Relaxed structures: AgHg2BSe4

Films of AgHg2BSe4 with (100) faces were cut to different thicknesses. Each has the bulk's composition, and bare surfaces. The in-plane lattice was held at the bulk's, and all atoms relaxed.

The (100) surface of AgHg2BSe4 (I-4), 8.6 Å film, relaxed in r2SCAN:
24
Lattice="11.451 0 0 0 5.808 0 0 0 21.1789" pbc="T T F"
Hg 8.94 2.952 6.131
Se 7.46 4.957 6.361
Se 10.274 0.956 6.612
B 8.833 5.8 7.71
Ag 6.398 3.212 7.89
Se 10.118 4.51 8.72
Hg 2.769 0.025 8.834
Se 7.643 1.25 8.927
Se 1.496 2.049 9.296
Se 4.265 3.946 9.374
Hg 6.08 0 10.589
Ag 11.432 0 10.589
B 2.868 2.904 10.589
Hg 9.268 2.904 10.589
Se 4.265 1.862 11.805
Se 1.496 3.759 11.883
Se 7.643 4.558 12.252
Hg 2.769 5.783 12.344
Se 10.118 1.298 12.459
Ag 6.398 2.596 13.289
B 8.833 0.008 13.469
Se 10.274 4.852 14.567
Se 7.46 0.851 14.818
Hg 8.94 2.856 15.048

The (100) surface of AgHg2BSe4 (I-4), 8.6 Å film, relaxed in PBEsol:
24
Lattice="11.3208 0 0 0 5.7609 0 0 0 21.1789" pbc="T T F"
Hg 8.856 2.973 6.238
Se 7.367 4.963 6.461
Se 10.185 0.978 6.698
B 8.746 0.029 7.793
Ag 6.382 3.208 7.982
Hg 2.657 0.001 8.85
Se 10.055 4.499 8.756
Se 7.558 1.254 9.025
Se 1.43 2.054 9.304
Se 4.198 3.901 9.352
Ag 0.085 0 10.589
Hg 5.88 0 10.589
B 2.826 2.88 10.589
Hg 9.173 2.88 10.589
Se 4.198 1.86 11.827
Se 1.43 3.707 11.875
Se 7.558 4.507 12.154
Hg 2.657 -0.001 12.329
Se 10.055 1.262 12.423
Ag 6.382 2.553 13.197
B 8.746 5.732 13.386
Se 10.185 4.783 14.481
Se 7.367 0.798 14.718
Hg 8.856 2.788 14.941

The (100) surface of AgHg2BSe4 (I-4), 11.5 Å film, relaxed in r2SCAN:
32
Lattice="11.451 0 0 0 5.808 0 0 0 24.0594" pbc="T T F"
Se 9.893 0.884 6.045
Se 7.383 4.823 6.174
Hg 10.267 2.911 7.303
B 8.623 5.784 7.346
Ag 6.229 3.251 7.681
Se 7.273 1.156 8.679
Se 9.863 4.836 8.823
Hg 2.941 0.071 8.947
Se 1.604 2.116 9.293
Se 4.384 3.943 9.498
Hg 8.356 3.035 10.192
Ag 0.181 0.194 10.509
B 2.967 2.933 10.656
Hg 5.913 0.271 10.808
Se 1.717 4.206 11.751
Se 4.011 1.689 11.94
Se 9.737 1.215 12.119
Se 7.443 4.506 12.309
Hg 0.188 2.633 13.252
B 8.693 5.779 13.403
Ag 5.907 2.71 13.551
Hg 2.63 5.677 13.868
Se 10.109 4.769 14.561
Se 7.33 0.788 14.766
Hg 8.666 2.833 15.113
Se 4.137 3.876 15.237
Se 1.548 1.748 15.38
Ag 0.503 5.461 16.379
B 2.898 2.928 16.713
Hg 4.542 5.801 16.756
Se 1.658 3.889 17.885
Se 4.168 2.02 18.014

The (100) surface of AgHg2BSe4 (I-4), 11.5 Å film, relaxed in PBEsol:
32
Lattice="11.3208 0 0 0 5.7609 0 0 0 24.0594" pbc="T T F"
Se 9.778 0.815 6.125
Se 7.329 4.698 6.255
Hg 10.15 2.86 7.347
B 8.517 5.709 7.454
Ag 6.203 3.177 7.796
Se 7.179 1.073 8.722
Se 9.765 4.756 8.9
Hg 2.828 0.055 8.968
Se 1.526 2.114 9.353
Se 4.3 3.882 9.455
Hg 8.343 2.892 10.238
Ag 0.192 0.142 10.505
B 2.921 2.896 10.68
Hg 5.778 0.103 10.783
Se 1.73 4.209 11.768
Se 4.028 1.689 11.94
Se 9.688 1.192 12.12
Se 7.39 4.432 12.291
Hg 0.117 2.777 13.276
B 8.582 5.745 13.379
Ag 5.853 2.738 13.554
Hg 2.683 5.749 13.821
Se 9.961 4.76 14.605
Se 7.187 0.767 14.707
Hg 8.489 2.826 15.091
Se 4.105 3.885 15.159
Se 1.519 1.807 15.338
Ag 0.542 5.464 16.264
B 2.856 2.933 16.605
Hg 4.49 0.02 16.713
Se 1.668 3.943 17.805
Se 4.118 2.066 17.935

The (100) surface of AgHg2BSe4 (I-4), 14.4 Å film, relaxed in r2SCAN:
40
Lattice="11.451 0 0 0 5.808 0 0 0 26.9399" pbc="T T F"
Se 9.91 0.815 6.112
Se 7.323 4.858 6.194
Hg 10.209 2.88 7.331
B 8.561 5.794 7.396
Ag 6.209 3.219 7.648
Se 7.368 1.245 8.715
Hg 2.819 0.043 8.902
Se 9.782 4.764 8.884
Se 1.489 2.087 9.29
Se 4.253 3.887 9.368
Ag 0.221 0.003 10.444
Hg 8.569 2.884 10.5
Hg 6.107 5.644 10.502
B 2.873 2.871 10.634
Se 4.158 1.612 11.664
Se 1.69 4.102 11.809
Se 9.898 1.078 12.174
Se 7.428 4.492 12.441
Hg 2.991 0 13.47
B 8.681 0 13.47
Ag 5.5 2.904 13.47
Hg 11.289 2.904 13.47
Se 7.428 1.316 14.498
Se 9.898 4.73 14.766
Se 1.69 1.706 15.131
Se 4.158 4.196 15.276
B 2.873 2.937 16.306
Hg 6.107 0.164 16.438
Hg 8.569 2.924 16.44
Ag 0.221 5.805 16.496
Se 4.253 1.921 17.572
Se 1.489 3.721 17.65
Hg 2.819 5.765 18.038
Se 9.782 1.044 18.056
Se 7.368 4.563 18.225
Ag 6.209 2.589 19.292
B 8.561 0.014 19.543
Hg 10.209 2.928 19.608
Se 7.323 0.95 20.746
Se 9.91 4.993 20.828

The (100) surface of AgHg2BSe4 (I-4), 14.4 Å film, relaxed in PBEsol:
40
Lattice="11.3208 0 0 0 5.7609 0 0 0 26.9399" pbc="T T F"
Se 9.794 0.8 6.181
Se 7.246 4.815 6.284
Hg 10.098 2.869 7.382
B 8.474 5.758 7.501
Ag 6.186 3.191 7.755
Se 7.287 1.224 8.795
Hg 2.754 0.039 8.942
Se 9.698 4.74 8.95
Se 1.438 2.088 9.331
Se 4.202 3.84 9.37
Ag 0.232 0.025 10.482
Hg 8.486 2.879 10.536
Hg 5.964 5.586 10.54
B 2.841 2.85 10.656
Se 4.125 1.611 11.697
Se 1.661 4.083 11.821
Se 9.796 1.071 12.174
Se 7.335 4.451 12.448
Hg 2.943 0 13.47
B 8.583 0 13.47
Ag 5.47 2.88 13.47
Hg 11.169 2.88 13.47
Se 7.335 1.31 14.492
Se 9.796 4.69 14.766
Se 1.661 1.678 15.119
Se 4.125 4.15 15.243
B 2.841 2.911 16.284
Hg 5.964 0.175 16.4
Hg 8.486 2.882 16.404
Ag 0.232 5.736 16.458
Se 4.202 1.921 17.57
Se 1.438 3.673 17.609
Se 9.698 1.021 17.99
Hg 2.754 5.722 17.998
Se 7.287 4.537 18.145
Ag 6.186 2.57 19.185
B 8.474 0.003 19.439
Hg 10.098 2.892 19.558
Se 7.246 0.946 20.656
Se 9.794 4.961 20.759
